Trigonal RbLiS2 from first principles

This crystal was derived from NaLiS2 (P3m1; itself made from NaS by substitution) by rearranging the Li and Na atoms into a pattern of space group P3m1, then replacing Na by Rb.

Method
The geometry is from PBE (VASP, 520 eV cutoff) under symmetry constraints. Single-point runs followed with the hybrid HSE06@PBE (GPAW). Values from the machine-learned potential SevenNet-0+D3(BJ) follow a separate relaxation.

Computing times, on virtual CPUs of a shared server
Method | k-points | One run
PBE (VASP) | 7×7×1 | not given
HSE06@PBE (GPAW) | 4×4×1 | 2.3 min on 4 CPUs
SevenNet-0+D3(BJ) | n/a | under 1 s on 1 CPU
One run is the wall time to compute the 16-atom cell from scratch, at fixed geometry with those k-points, plus any analysis of its bands, orbitals and charges, which differs between methods.

A machine-learned potential finds that this structure, once disturbed, distorts and gains at least 116 meV per atom. The formation energy's elemental references include the S8 molecule.

Properties
Band gap (eV): PBE gives 1.21, HSE06@PBE gives 2.18
Formation energy (eV/atom): PBE gives −0.775, SevenNet-0+D3(BJ) gives −0.909
Volume per atom (Å³): PBE gives 27.56, SevenNet-0+D3(BJ) gives 25.91
Harmonic-mean electron mass (m_e): PBE gives 0.508

In PBE the gap is direct; the valence edge is mainly S p; the conduction edge is mainly S p and S s.

Stability
At 0 K, SevenNet-0+D3(BJ) finds it unstable, with imaginary vibration at the zone centre (down to 100i cm⁻¹).

Structure
The crystal is trigonal (P3m1). Its primitive cell in POSCAR format:
RbLiS2
1.0
2.3338 -4.0422 0
2.3338 4.0422 0
0 0 23.3755
Li Rb S
4 4 8
Direct
0 0 0.2526
0.3333 0.6667 0.3519
0.3333 0.6667 0.8826
0.6667 0.3333 0.618
0 0 0.7503
0 0 0.0148
0 0 0.4857
0.6667 0.3333 0.1508
0.6667 0.3333 0.3074
0.6667 0.3333 0.8371
0.3333 0.6667 0.1035
0.3333 0.6667 0.5726
0.3333 0.6667 0.1977
0.3333 0.6667 0.6636
0.6667 0.3333 0.399
0.6667 0.3333 0.9281